Relaxed structures from a DFT study of Pt on Al's site in AlN (P63mc)

They can include metastable forms and reference structures, such as a clean host or a free molecule. Learned potentials proposed many of the starting structures, and made any amorphous part.

A periodic cell (Al77N78Pt, charge +3), relaxed in r2SCAN:
156
Lattice="10.8748 2.6908 4.9791 6.2141 5.3816 -9.9581 -1.5535 8.0724 9.9581" pbc="T T T"
Al 7.825 6.244 -7.446
N 4.674 6.283 -5.577
N 7.761 6.283 -5.574
N 10.872 6.277 -5.551
Al 4.669 4.483 -4.964
Al 7.767 4.482 -4.956
Al 6.217 7.173 -4.953
Al 9.324 7.175 -4.954
Al 12.417 7.17 -4.953
N 4.666 4.489 -3.07
N 7.774 4.484 -3.06
N 6.219 7.173 -3.067
N 9.324 7.17 -3.059
N 12.427 7.174 -3.056
N 15.534 7.168 -3.066
N 7.768 9.859 -3.07
N 10.875 9.866 -3.067
N 13.977 9.87 -3.066
Al 3.122 3.595 -2.489
Al 6.217 3.587 -2.482
Al 4.666 6.281 -2.475
Al 7.77 6.277 -2.474
Al 10.874 6.274 -2.467
Al 13.969 6.266 -2.469
Al 15.477 8.936 -2.469
Al 6.218 8.965 -2.475
Al 9.322 8.966 -2.479
Al 12.412 8.966 -2.467
N 1.632 0.855 -0.621
N 3.111 3.588 -0.582
N 6.212 3.579 -0.58
N 4.659 6.281 -0.577
N 7.766 6.281 -0.575
N 13.99 6.281 -0.576
N 6.217 8.97 -0.577
N 9.328 8.973 -0.58
N 12.434 8.975 -0.577
N 4.659 11.659 -0.582
N 7.775 11.659 -0.585
N 10.877 11.66 -0.579
N 13.984 11.657 -0.574
N 10.878 6.278 -0.549
Al 1.641 4.543 0.047
Al 4.681 4.496 0.009
Al 7.753 4.49 -0.007
Al 10.877 4.481 -0.015
Al 3.117 7.188 0.012
Al 6.212 7.177 0.012
Al 9.311 7.186 -0.005
Al 12.443 7.187 -0.003
Al 4.661 9.844 0.012
Al 7.774 9.852 0.013
Al 10.878 9.871 0.015
Al 13.984 9.87 0.017
Al 6.223 12.452 0.049
Al 9.333 12.548 0.019
Al 12.427 12.55 0.018
Al 3.204 1.838 0.05
N -0.001 1.794 1.848
N 3.113 1.796 1.915
N 1.559 4.487 1.91
N 4.656 4.485 1.907
N 7.753 4.492 1.903
N 3.107 7.175 1.907
N 6.209 7.178 1.911
N 9.306 7.183 1.906
N 12.443 7.182 1.906
N 4.66 9.868 1.907
N 7.763 9.868 1.911
N 10.875 9.862 1.916
N 13.99 9.865 1.91
N 6.213 12.55 1.914
N 9.319 12.556 1.915
N 12.427 12.55 1.917
N 15.541 12.551 1.91
N 10.876 4.483 1.974
Al 9.281 3.564 2.381
Al 10.875 6.323 2.381
Al 3.117 3.593 2.519
Al 6.202 3.585 2.492
Al 1.561 6.294 2.511
Al 4.659 6.281 2.502
Al 7.752 6.286 2.491
Al 3.111 8.967 2.503
Al 6.211 8.97 2.504
Al 9.317 8.982 2.493
Al 12.435 8.982 2.49
Al 4.66 11.645 2.521
Al 7.78 11.65 2.514
Al 10.873 11.656 2.502
Al 13.985 11.658 2.498
Al 9.337 14.341 2.513
Al 12.42 14.337 2.492
N 9.245 3.545 4.358
N 0.002 3.572 4.381
N 3.106 3.581 4.404
N 6.209 3.579 4.395
N 1.56 6.269 4.402
N 4.661 6.273 4.4
N 7.763 6.279 4.397
N 10.874 6.359 4.359
N 3.114 8.965 4.4
N 6.218 8.973 4.403
N 9.321 8.976 4.398
N 12.424 8.976 4.395
N 4.665 11.661 4.406
N 7.768 11.666 4.408
N 10.868 11.659 4.404
N 13.976 11.665 4.399
N 12.416 14.349 4.398
Pt 10.875 4.479 4.811
Al 1.558 4.48 4.995
Al 4.645 4.488 4.998
Al 7.672 4.531 5.029
Al 3.111 7.174 4.99
Al 6.192 7.188 4.991
Al 9.231 7.234 5.028
Al 1.574 9.869 4.974
Al 4.662 9.865 4.993
Al 7.756 9.88 5
Al 10.872 9.876 5.001
Al 12.418 12.542 4.997
Al 9.321 12.557 5.006
Al 13.971 15.142 5.028
N 0.003 7.158 6.884
N 3.106 7.174 6.889
N 6.216 7.173 6.887
N 9.315 7.179 6.892
N 1.571 9.874 6.882
N 4.667 9.867 6.891
N 7.768 9.869 6.898
N 10.877 9.866 6.899
N 9.324 12.555 6.91
N 12.428 12.553 6.897
Al 0.042 8.946 7.359
Al 1.565 6.266 7.469
Al 4.66 6.278 7.481
Al 7.755 6.286 7.5
Al 10.875 6.345 7.488
Al 3.124 8.964 7.468
Al 6.214 8.967 7.479
Al 9.319 8.985 7.489
Al 7.77 11.661 7.491
Al 10.876 11.659 7.49
N 3.111 8.959 9.372
N 6.213 8.96 9.378
N 9.326 8.96 9.382
N 7.767 11.655 9.41
N 10.879 11.656 9.408
Al 9.319 7.167 9.973
Al 7.767 9.844 9.954
Al 10.882 9.846 9.955
Al 4.675 9.862 9.97
N 7.768 9.849 11.864
N 4.662 9.867 11.87
Al 9.324 8.953 12.447

A periodic cell (Al77N78Pt, charge -1, atomic moments summing to 1.6 μB), relaxed in r2SCAN:
156
Lattice="10.8748 2.6908 4.9791 6.2141 5.3816 -9.9581 -1.5535 8.0724 9.9581" pbc="T T T"
Al 7.768 6.28 -7.454
N 10.882 6.276 -5.553
N 4.636 6.269 -5.533
N 7.783 6.271 -5.539
Al 4.654 4.483 -4.967
Al 7.767 4.487 -4.968
Al 6.21 7.179 -5.003
Al 9.325 7.174 -4.969
Al 12.434 7.183 -4.972
N 4.663 4.481 -3.069
N 7.769 4.48 -3.068
N 6.213 7.176 -3.087
N 9.327 7.175 -3.069
N 12.428 7.178 -3.07
N 15.534 7.176 -3.063
N 7.771 9.863 -3.068
N 10.865 9.871 -3.066
N 13.961 9.874 -3.055
Al 3.106 3.583 -2.484
Al 6.214 3.586 -2.481
Al 4.662 6.278 -2.492
Al 7.765 6.28 -2.498
Al 10.879 6.277 -2.485
Al 13.983 6.28 -2.489
Al 6.213 8.967 -2.49
Al 9.32 8.967 -2.478
Al 12.418 8.972 -2.477
Al 15.512 8.97 -2.463
N 3.118 3.585 -0.585
N 6.221 3.588 -0.583
N 4.665 6.278 -0.588
N 7.766 6.279 -0.599
N 10.878 6.27 -0.588
N 13.98 6.278 -0.594
N 6.214 8.96 -0.585
N 9.331 8.951 -0.583
N 12.423 8.965 -0.579
N 7.803 11.598 -0.571
N 4.669 11.654 -0.582
N 10.884 11.651 -0.572
N 13.98 11.659 -0.569
Al 3.172 1.79 0.024
Al 1.544 4.47 0.014
Al 4.664 4.485 0.003
Al 7.769 4.49 -0.002
Al 10.88 4.481 0.007
Al 3.11 7.174 0.004
Al 6.215 7.17 0.004
Al 9.322 7.163 -0.002
Al 12.43 7.171 0.004
Al 7.78 9.834 0.013
Al 4.662 9.865 0.004
Al 10.873 9.857 0.015
Al 13.972 9.863 0.019
Al 6.25 12.507 0.023
Al 9.326 12.555 0.01
Al 12.43 12.557 0.016
N 3.125 1.793 1.924
N 1.551 4.486 1.915
N 4.656 4.489 1.905
N 7.758 4.497 1.886
N 10.885 4.476 1.905
N 3.108 7.177 1.903
N 6.206 7.177 1.905
N 9.308 7.173 1.886
N 12.434 7.172 1.895
N 4.66 9.868 1.905
N 7.765 9.857 1.913
N 10.871 9.857 1.916
N 13.976 9.866 1.918
N 6.221 12.546 1.922
N 9.324 12.555 1.916
N 12.426 12.556 1.915
N 15.529 12.556 1.916
N -0.021 1.805 2.141
Al 3.102 3.587 2.501
Al 6.214 3.598 2.506
Al 9.308 3.591 2.501
Al 1.556 6.276 2.492
Al 4.655 6.28 2.501
Al 7.763 6.28 2.498
Al 10.867 6.284 2.498
Al 3.109 8.969 2.492
Al 6.209 8.969 2.5
Al 9.315 8.957 2.509
Al 12.427 8.958 2.508
Al 4.659 11.666 2.5
Al 7.771 11.655 2.504
Al 10.874 11.654 2.502
Al 13.98 11.658 2.504
Al 9.333 14.35 2.506
Al 12.441 14.352 2.513
N 9.122 3.528 4.347
N 10.829 6.474 4.345
N -0.006 3.615 4.424
N 3.095 3.587 4.402
N 6.172 3.597 4.403
N 1.56 6.28 4.39
N 4.648 6.284 4.402
N 7.737 6.293 4.397
N 3.11 8.97 4.388
N 6.205 8.976 4.4
N 9.295 8.991 4.405
N 12.438 8.975 4.405
N 4.657 11.663 4.402
N 7.766 11.664 4.403
N 10.874 11.652 4.401
N 13.983 11.658 4.402
N 12.427 14.334 4.409
Pt 11.067 4.37 4.94
Al 1.549 4.49 4.994
Al 4.638 4.49 4.992
Al 7.73 4.503 5.004
Al 3.099 7.182 4.992
Al 6.198 7.183 4.993
Al 9.286 7.188 5.002
Al 1.559 9.87 4.969
Al 4.655 9.87 4.988
Al 7.757 9.876 4.99
Al 10.87 9.854 4.985
Al 9.324 12.554 4.987
Al 12.427 12.55 4.989
Al 13.988 15.261 4.995
N 0.004 7.148 6.855
N 3.104 7.179 6.894
N 6.206 7.18 6.894
N 9.302 7.184 6.9
N 1.577 9.877 6.852
N 4.666 9.868 6.884
N 7.762 9.871 6.889
N 10.872 9.862 6.887
N 9.323 12.555 6.887
N 12.427 12.553 6.889
Al 0.041 8.945 7.437
Al 1.553 6.273 7.492
Al 4.656 6.28 7.488
Al 7.761 6.28 7.489
Al 10.862 6.297 7.495
Al 3.112 8.975 7.491
Al 6.214 8.972 7.482
Al 9.315 8.97 7.475
Al 7.769 11.661 7.478
Al 10.875 11.655 7.473
N 0.348 8.771 9.254
N 3.183 8.97 9.387
N 6.236 8.967 9.379
N 9.32 8.971 9.37
N 7.771 11.662 9.374
N 10.878 11.655 9.371
Al 9.316 7.182 9.976
Al 4.698 9.872 9.98
Al 7.779 9.869 9.967
Al 10.877 9.855 9.951
N 4.676 9.872 11.881
N 7.774 9.862 11.858
Al 9.326 8.972 12.457

A periodic cell (Al77N78Pt, charge -3), relaxed in r2SCAN:
156
Lattice="10.8748 2.6908 4.9791 6.2141 5.3816 -9.9581 -1.5535 8.0724 9.9581" pbc="T T T"
N 6.305 7.223 -7.514
Al 7.821 6.261 -7.43
N 4.602 6.251 -5.56
N 10.9 6.278 -5.562
N 7.841 6.239 -5.506
Al 6.211 7.18 -5.171
Al 4.638 4.482 -4.997
Al 9.346 7.179 -4.97
Al 12.464 7.192 -4.984
N 6.204 7.18 -3.159
N 4.653 4.476 -3.09
N 7.759 4.469 -3.075
N 9.326 7.186 -3.076
N 12.415 7.169 -3.076
N 7.764 9.882 -3.064
N 10.843 9.873 -3.069
N 15.502 7.105 -3.022
N 13.9 9.87 -3.021
Al 7.745 6.29 -2.554
Al 15.548 8.977 -2.562
Al 3.096 3.581 -2.491
Al 6.197 3.581 -2.503
Al 4.666 6.283 -2.539
Al 10.868 6.276 -2.501
Al 13.96 6.255 -2.485
Al 6.203 8.958 -2.529
Al 9.304 8.976 -2.481
Al 12.393 8.963 -2.475
N 3.121 3.593 -0.591
N 6.21 3.583 -0.611
N 4.671 6.275 -0.618
N 7.758 6.288 -0.648
N 10.867 6.272 -0.612
N 13.956 6.259 -0.593
N 6.21 8.958 -0.61
N 9.313 8.962 -0.588
N 12.392 8.962 -0.577
N 4.668 11.644 -0.595
N 7.767 11.631 -0.563
N 10.865 11.658 -0.575
N 13.967 11.668 -0.572
Al 7.753 4.5 -0.053
Al 3.101 1.788 0.002
Al 4.662 4.483 -0.006
Al 10.877 4.483 -0.017
Al 3.123 7.176 -0.012
Al 6.215 7.171 -0.022
Al 9.31 7.164 -0.022
Al 12.417 7.168 -0.002
Al 4.665 9.872 -0.012
Al 7.758 9.854 0.001
Al 10.856 9.861 0.017
Al 13.964 9.856 -0.009
Al 6.186 12.603 0.018
Al 9.301 12.565 0.007
Al 12.417 12.561 0.013
N 7.741 4.511 1.814
N 3.144 1.794 1.913
N 1.567 4.506 1.902
N 4.665 4.485 1.9
N 10.878 4.482 1.855
N 3.119 7.18 1.893
N 6.208 7.173 1.883
N 9.304 7.163 1.859
N 12.435 7.171 1.874
N 7.769 9.846 1.905
N 4.666 9.859 1.896
N 10.864 9.855 1.915
N 13.964 9.868 1.898
N 6.226 12.536 1.932
N 9.325 12.556 1.913
N 12.419 12.56 1.911
N 15.516 12.562 1.911
Al 9.303 3.581 2.384
Al 3.102 3.586 2.492
Al 6.239 3.606 2.515
Al 1.562 6.285 2.48
Al 4.663 6.275 2.489
Al 7.768 6.268 2.48
Al 10.871 6.267 2.509
Al 9.318 8.933 2.509
Al 12.425 8.948 2.5
Al 3.109 8.97 2.481
Al 6.211 8.96 2.488
Al 7.771 11.643 2.492
Al 4.654 11.661 2.498
Al 10.874 11.652 2.499
Al 13.973 11.657 2.492
Al 9.348 14.359 2.496
Al 12.46 14.366 2.525
N 8.993 3.402 4.128
N 10.889 6.506 4.297
N 3.093 3.595 4.397
N 6.181 3.61 4.41
N -0.008 3.677 4.447
N 1.56 6.297 4.382
N 4.646 6.287 4.393
N 7.742 6.288 4.374
N 3.102 8.97 4.38
N 6.199 8.966 4.389
N 9.292 8.968 4.402
N 12.458 8.993 4.393
N 7.773 11.645 4.394
N 10.872 11.64 4.394
N 4.659 11.653 4.402
N 13.988 11.657 4.392
N 12.439 14.314 4.415
Al 1.551 4.508 4.999
Al 4.651 4.488 4.988
Al 7.838 4.492 5.021
Al 9.341 7.115 4.986
Al 3.1 7.185 4.989
Al 6.212 7.167 4.979
Al 12.416 7.164 4.971
Al 10.87 9.833 4.965
Al 1.542 9.86 4.975
Al 4.649 9.864 4.979
Al 7.761 9.855 4.976
Al 6.221 12.541 4.987
Al 12.429 12.546 4.981
Al 9.326 12.553 4.97
Al 14.032 15.312 5.023
Pt 10.483 4.26 5.342
N -0.01 7.164 6.85
N 3.095 7.181 6.892
N 6.199 7.176 6.881
N 9.301 7.181 6.898
N 1.558 9.871 6.853
N 4.649 9.858 6.873
N 7.752 9.865 6.876
N 10.87 9.855 6.869
N 12.415 12.529 6.88
N 9.314 12.55 6.87
Al 1.53 6.294 7.502
Al 4.648 6.279 7.482
Al 7.758 6.268 7.483
Al 10.882 6.327 7.503
Al -0.007 8.97 7.496
Al 3.087 8.975 7.492
Al 6.199 8.964 7.462
Al 9.312 8.963 7.452
Al 10.866 11.643 7.454
Al 7.759 11.656 7.458
N 0.215 8.866 9.284
N 9.318 8.977 9.341
N 7.763 11.66 9.347
N 10.869 11.651 9.345
N 3.153 8.978 9.386
N 6.213 8.965 9.353
Al 7.769 9.857 9.923
Al 10.867 9.862 9.95
Al 9.305 7.195 9.974
Al 4.679 9.874 9.972
N 7.777 9.834 11.785
N 4.69 9.878 11.873
Al 9.315 8.98 12.451

A periodic cell (Al77N78Pt, charge -2, atomic moments summing to 0.8 μB), relaxed in r2SCAN:
156
Lattice="10.8748 2.6908 4.9791 6.2141 5.3816 -9.9581 -1.5535 8.0724 9.9581" pbc="T T T"
Al 7.756 6.309 -7.505
N 7.787 6.274 -5.559
N 10.892 6.272 -5.552
N 4.627 6.269 -5.541
Al 4.655 4.485 -4.976
Al 7.768 4.495 -4.984
Al 6.211 7.183 -5.04
Al 9.328 7.171 -4.986
Al 12.447 7.182 -4.983
N 4.666 4.483 -3.08
N 7.764 4.486 -3.081
N 6.212 7.177 -3.105
N 9.325 7.178 -3.081
N 12.428 7.179 -3.079
N 15.536 7.174 -3.069
N 7.772 9.866 -3.066
N 10.864 9.875 -3.066
N 13.954 9.874 -3.069
Al 3.109 3.584 -2.488
Al 6.214 3.587 -2.487
Al 4.664 6.28 -2.504
Al 7.762 6.285 -2.51
Al 10.876 6.28 -2.498
Al 13.985 6.282 -2.499
Al 6.212 8.965 -2.502
Al 9.319 8.967 -2.483
Al 12.419 8.973 -2.485
Al 15.506 8.975 -2.481
N 3.149 3.609 -0.602
N 6.231 3.593 -0.589
N 4.676 6.28 -0.598
N 7.768 6.282 -0.608
N 10.878 6.273 -0.601
N 13.98 6.281 -0.603
N 9.332 8.948 -0.586
N 6.217 8.955 -0.594
N 12.418 8.968 -0.584
N 4.661 11.635 -0.591
N 7.799 11.591 -0.572
N 10.874 11.658 -0.574
N 13.973 11.661 -0.575
Al 3.077 1.812 0.031
Al 1.55 4.426 0.027
Al 4.676 4.489 0.003
Al 7.775 4.493 -0.001
Al 10.875 4.482 -0.004
Al 3.116 7.162 0
Al 6.218 7.17 0.002
Al 9.325 7.161 -0.002
Al 12.427 7.171 0.001
Al 7.779 9.831 0.01
Al 4.663 9.856 -0.003
Al 10.87 9.861 0.012
Al 13.969 9.864 0.015
Al 6.228 12.502 0.012
Al 9.31 12.568 0.006
Al 12.424 12.561 0.012
N 3.158 1.797 1.947
N 1.566 4.498 1.933
N 4.671 4.488 1.907
N 7.764 4.498 1.881
N 10.876 4.476 1.88
N 3.118 7.18 1.901
N 6.214 7.178 1.904
N 9.314 7.17 1.886
N 12.431 7.166 1.891
N 4.665 9.87 1.9
N 7.772 9.855 1.909
N 10.875 9.855 1.913
N 13.97 9.862 1.913
N 6.225 12.544 1.916
N 9.33 12.552 1.912
N 12.425 12.557 1.91
N 15.522 12.551 1.913
N -0.051 1.845 2.207
Al 3.114 3.587 2.506
Al 6.23 3.593 2.509
Al 9.317 3.583 2.524
Al 1.564 6.283 2.487
Al 4.664 6.277 2.495
Al 7.771 6.275 2.498
Al 10.869 6.267 2.519
Al 12.426 8.946 2.516
Al 3.115 8.971 2.485
Al 6.215 8.97 2.494
Al 9.321 8.953 2.506
Al 4.662 11.671 2.493
Al 7.774 11.657 2.496
Al 10.877 11.651 2.5
Al 13.974 11.655 2.5
Al 9.347 14.349 2.507
Al 12.449 14.357 2.514
N 9.123 3.485 4.323
N -0.007 3.636 4.435
N 3.096 3.593 4.408
N 6.171 3.598 4.404
N 1.564 6.287 4.384
N 4.647 6.286 4.398
N 7.741 6.287 4.397
N 10.825 6.501 4.354
N 3.112 8.971 4.38
N 6.201 8.973 4.394
N 9.291 8.996 4.399
N 12.448 8.962 4.41
N 10.874 11.641 4.399
N 13.985 11.647 4.397
N 4.659 11.663 4.395
N 7.766 11.665 4.395
N 12.428 14.311 4.408
Al 1.552 4.499 4.996
Al 4.644 4.49 4.992
Al 7.77 4.474 4.979
Al 3.1 7.186 4.994
Al 6.202 7.177 4.989
Al 9.288 7.191 5
Al 10.878 9.839 4.978
Al 1.559 9.872 4.96
Al 4.654 9.873 4.986
Al 7.753 9.879 4.981
Al 12.428 12.538 4.983
Al 9.326 12.552 4.979
Al 13.99 15.272 4.978
Pt 11.342 4.483 5.073
N -0.004 7.134 6.826
N 1.572 9.88 6.836
N 3.099 7.185 6.897
N 6.205 7.179 6.89
N 9.298 7.194 6.897
N 4.657 9.867 6.882
N 7.754 9.876 6.879
N 10.874 9.864 6.882
N 9.322 12.555 6.878
N 12.43 12.551 6.883
Al 0.021 8.94 7.403
Al 1.544 6.279 7.492
Al 4.651 6.284 7.486
Al 7.763 6.276 7.482
Al 10.864 6.321 7.502
Al 3.094 8.982 7.504
Al 6.207 8.972 7.476
Al 9.309 8.978 7.464
Al 7.762 11.666 7.465
Al 10.875 11.657 7.463
N 0.366 8.704 9.174
N 3.154 8.986 9.397
N 6.226 8.97 9.372
N 9.314 8.971 9.354
N 7.769 11.662 9.358
N 10.877 11.656 9.359
Al 10.873 9.853 9.934
Al 9.309 7.186 9.975
Al 4.68 9.875 9.976
Al 7.774 9.87 9.958
N 7.779 9.854 11.84
N 4.686 9.87 11.876
Al 9.323 8.97 12.449

A periodic cell (Al77N78Pt, atomic moments summing to 2.4 μB), relaxed in r2SCAN:
156
Lattice="10.8748 2.6908 4.9791 6.2141 5.3816 -9.9581 -1.5535 8.0724 9.9581" pbc="T T T"
Al 7.797 6.264 -7.414
N 10.875 6.277 -5.555
N 4.644 6.269 -5.526
N 7.784 6.27 -5.523
Al 4.658 4.478 -4.958
Al 7.77 4.48 -4.956
Al 6.213 7.178 -4.979
Al 9.329 7.177 -4.956
Al 12.428 7.176 -4.97
N 4.665 4.481 -3.063
N 7.769 4.48 -3.061
N 6.214 7.177 -3.075
N 9.326 7.178 -3.061
N 12.43 7.177 -3.069
N 15.536 7.174 -3.065
N 7.773 9.867 -3.063
N 10.873 9.869 -3.069
N 13.981 9.865 -3.066
Al 3.109 3.587 -2.484
Al 6.215 3.583 -2.478
Al 4.663 6.279 -2.484
Al 7.766 6.28 -2.488
Al 10.877 6.278 -2.48
Al 13.981 6.276 -2.483
Al 6.216 8.969 -2.483
Al 9.323 8.972 -2.475
Al 12.424 8.971 -2.479
Al 15.51 8.954 -2.439
N 3.111 3.588 -0.581
N 6.216 3.585 -0.582
N 4.665 6.279 -0.582
N 7.766 6.28 -0.591
N 10.879 6.276 -0.58
N 13.985 6.277 -0.588
N 6.216 8.967 -0.581
N 9.326 8.966 -0.581
N 12.427 8.971 -0.582
N 7.783 11.64 -0.577
N 4.665 11.66 -0.58
N 10.879 11.656 -0.577
N 13.984 11.659 -0.574
Al 3.148 1.8 0.021
Al 1.578 4.511 0.019
Al 4.666 4.486 0.007
Al 7.765 4.489 -0.005
Al 10.879 4.482 0.001
Al 3.117 7.184 0.009
Al 6.216 7.175 0.007
Al 9.319 7.174 -0.005
Al 12.436 7.178 -0.002
Al 4.665 9.865 0.008
Al 7.774 9.855 0.01
Al 10.875 9.863 0.013
Al 13.974 9.867 0.023
Al 6.231 12.525 0.021
Al 9.327 12.556 0.011
Al 12.429 12.556 0.012
N 3.112 1.793 1.918
N 1.554 4.487 1.915
N 4.656 4.487 1.907
N 7.757 4.492 1.887
N 10.878 4.483 1.908
N 3.111 7.179 1.907
N 6.212 7.177 1.908
N 9.312 7.179 1.887
N 12.442 7.182 1.89
N 4.663 9.871 1.908
N 7.766 9.866 1.909
N 10.874 9.863 1.913
N 13.981 9.871 1.918
N 6.218 12.557 1.918
N 9.323 12.557 1.912
N 12.427 12.554 1.911
N 15.533 12.558 1.918
N 0.002 1.794 2.148
Al 3.106 3.588 2.506
Al 6.212 3.591 2.497
Al 9.305 3.579 2.455
Al 1.559 6.284 2.498
Al 4.66 6.28 2.499
Al 7.768 6.279 2.49
Al 10.876 6.297 2.455
Al 3.111 8.971 2.496
Al 6.214 8.97 2.499
Al 9.318 8.967 2.498
Al 12.431 8.97 2.502
Al 4.663 11.662 2.506
Al 7.772 11.657 2.503
Al 10.874 11.657 2.502
Al 13.981 11.662 2.505
Al 9.329 14.349 2.505
Al 12.432 14.347 2.502
N 9.155 3.493 4.323
N 10.876 6.469 4.323
N -0.001 3.609 4.432
N 3.1 3.587 4.405
N 6.187 3.589 4.397
N 1.559 6.28 4.395
N 4.658 6.282 4.4
N 7.763 6.28 4.394
N 3.111 8.97 4.393
N 6.212 8.97 4.399
N 9.308 8.987 4.398
N 12.441 8.99 4.401
N 4.661 11.662 4.405
N 7.766 11.662 4.402
N 10.871 11.657 4.401
N 13.985 11.665 4.403
N 12.417 14.329 4.401
Al 1.556 4.492 5.001
Al 4.647 4.489 4.991
Al 7.731 4.491 4.995
Pt 10.878 4.482 5.022
Al 3.107 7.18 4.989
Al 6.21 7.177 4.988
Al 9.298 7.199 4.994
Al 1.56 9.867 4.976
Al 4.661 9.867 4.988
Al 7.76 9.874 4.99
Al 10.873 9.865 4.987
Al 12.423 12.545 4.991
Al 9.321 12.556 4.99
Al 13.972 15.215 4.997
N 0.003 7.161 6.87
N 3.109 7.177 6.89
N 6.217 7.174 6.888
N 9.32 7.175 6.891
N 1.568 9.872 6.868
N 4.666 9.865 6.886
N 7.768 9.867 6.889
N 10.876 9.865 6.888
N 9.322 12.556 6.891
N 12.428 12.554 6.89
Al 0.021 8.959 7.436
Al 1.557 6.277 7.482
Al 4.662 6.279 7.482
Al 7.769 6.277 7.486
Al 10.875 6.31 7.519
Al 3.113 8.971 7.48
Al 6.215 8.967 7.477
Al 9.321 8.97 7.475
Al 7.769 11.659 7.48
Al 10.876 11.658 7.476
N 0.171 8.875 9.305
N 3.137 8.97 9.38
N 6.222 8.966 9.374
N 9.323 8.968 9.37
N 7.771 11.659 9.379
N 10.878 11.657 9.376
Al 9.317 7.181 9.981
Al 4.678 9.868 9.972
Al 7.773 9.86 9.957
Al 10.877 9.859 9.957
N 7.77 9.853 11.849
N 4.666 9.867 11.872
Al 9.324 8.97 12.455

A periodic cell (Al77N78Pt, charge +2, atomic moments summing to 0.8 μB), relaxed in r2SCAN:
156
Lattice="10.8748 2.6908 4.9791 6.2141 5.3816 -9.9581 -1.5535 8.0724 9.9581" pbc="T T T"
Al 7.82 6.248 -7.454
N 4.671 6.285 -5.579
N 7.763 6.282 -5.572
N 10.875 6.276 -5.547
Al 4.666 4.487 -4.966
Al 7.767 4.485 -4.958
Al 6.216 7.173 -4.959
Al 9.323 7.174 -4.958
Al 12.419 7.177 -4.953
N 4.661 4.489 -3.069
N 7.772 4.484 -3.059
N 6.216 7.174 -3.069
N 9.326 7.168 -3.06
N 12.425 7.175 -3.054
N 15.535 7.173 -3.067
N 7.767 9.855 -3.072
N 10.872 9.866 -3.064
N 13.971 9.875 -3.061
Al 3.116 3.59 -2.484
Al 6.215 3.588 -2.48
Al 4.662 6.281 -2.476
Al 7.768 6.278 -2.475
Al 10.874 6.272 -2.463
Al 13.973 6.272 -2.471
Al 15.493 8.95 -2.483
Al 6.215 8.966 -2.475
Al 9.321 8.964 -2.478
Al 12.414 8.967 -2.466
N 3.104 3.58 -0.578
N 6.211 3.583 -0.579
N 4.655 6.28 -0.578
N 7.762 6.282 -0.578
N 13.987 6.282 -0.576
N 6.213 8.97 -0.577
N 9.33 8.965 -0.579
N 12.432 8.97 -0.573
N 7.791 11.635 -0.581
N 4.663 11.669 -0.577
N 10.883 11.656 -0.575
N 13.982 11.659 -0.571
N 10.877 6.27 -0.545
Al 3.21 1.814 0.047
Al 1.603 4.52 0.035
Al 4.669 4.493 0.011
Al 7.753 4.493 -0.001
Al 10.881 4.479 0.015
Al 3.11 7.184 0.013
Al 6.208 7.177 0.012
Al 9.311 7.179 0.001
Al 12.438 7.181 0.007
Al 7.777 9.845 0.016
Al 4.659 9.855 0.013
Al 10.878 9.866 0.018
Al 13.984 9.869 0.014
Al 6.246 12.46 0.047
Al 9.337 12.546 0.019
Al 12.429 12.554 0.02
N 0.015 1.784 1.864
N 3.125 1.794 1.92
N 1.555 4.484 1.909
N 4.653 4.486 1.908
N 7.749 4.497 1.9
N 3.103 7.176 1.909
N 6.204 7.181 1.91
N 9.301 7.182 1.903
N 12.434 7.178 1.913
N 4.657 9.87 1.909
N 7.764 9.865 1.914
N 10.872 9.862 1.918
N 13.985 9.865 1.911
N 6.22 12.543 1.919
N 9.323 12.555 1.918
N 12.428 12.555 1.919
N 15.539 12.555 1.912
N 10.886 4.476 2.011
Al 9.273 3.575 2.427
Al 10.863 6.324 2.427
Al 3.112 3.59 2.514
Al 6.201 3.59 2.5
Al 1.556 6.287 2.506
Al 4.655 6.282 2.502
Al 7.748 6.288 2.496
Al 3.108 8.968 2.503
Al 6.209 8.972 2.505
Al 9.314 8.978 2.502
Al 12.431 8.978 2.496
Al 7.782 11.65 2.516
Al 4.66 11.652 2.516
Al 10.876 11.656 2.506
Al 13.984 11.659 2.5
Al 9.341 14.342 2.516
Al 12.425 14.343 2.501
N -0.002 3.573 4.378
N 3.101 3.582 4.403
N 6.195 3.586 4.401
N 9.188 3.573 4.367
N 1.557 6.27 4.4
N 4.653 6.276 4.401
N 7.743 6.291 4.399
N 10.823 6.393 4.368
N 3.111 8.967 4.4
N 6.212 8.978 4.404
N 9.311 8.983 4.404
N 12.421 8.972 4.399
N 4.662 11.663 4.406
N 7.768 11.668 4.411
N 10.871 11.659 4.407
N 13.977 11.665 4.401
N 12.42 14.354 4.403
Pt 10.926 4.449 4.8
Al 1.552 4.478 4.99
Al 4.641 4.488 4.998
Al 7.678 4.534 5.023
Al 3.106 7.175 4.992
Al 6.186 7.192 4.994
Al 9.234 7.224 5.023
Al 1.571 9.87 4.98
Al 4.659 9.869 4.994
Al 7.755 9.881 5.003
Al 10.868 9.872 5.001
Al 12.421 12.549 4.999
Al 9.323 12.557 5.008
Al 13.973 15.187 5.017
N 0.008 7.154 6.883
N 3.107 7.173 6.892
N 6.211 7.178 6.892
N 9.309 7.181 6.896
N 1.577 9.872 6.882
N 4.668 9.869 6.891
N 7.767 9.873 6.902
N 10.875 9.868 6.9
N 9.323 12.554 6.91
N 12.425 12.556 6.899
Al 0.064 8.934 7.408
Al 1.567 6.261 7.477
Al 4.66 6.278 7.485
Al 7.754 6.287 7.499
Al 10.87 6.324 7.474
Al 3.129 8.965 7.476
Al 6.216 8.97 7.484
Al 9.318 8.983 7.49
Al 7.77 11.664 7.496
Al 10.875 11.661 7.494
N 0.181 8.869 9.347
N 3.141 8.959 9.377
N 6.223 8.965 9.384
N 9.325 8.963 9.385
N 7.771 11.662 9.414
N 10.877 11.658 9.41
Al 9.32 7.169 9.972
Al 10.881 9.849 9.961
Al 4.684 9.865 9.975
Al 7.772 9.853 9.966
N 4.667 9.87 11.876
N 7.769 9.859 11.872
Al 9.326 8.961 12.454
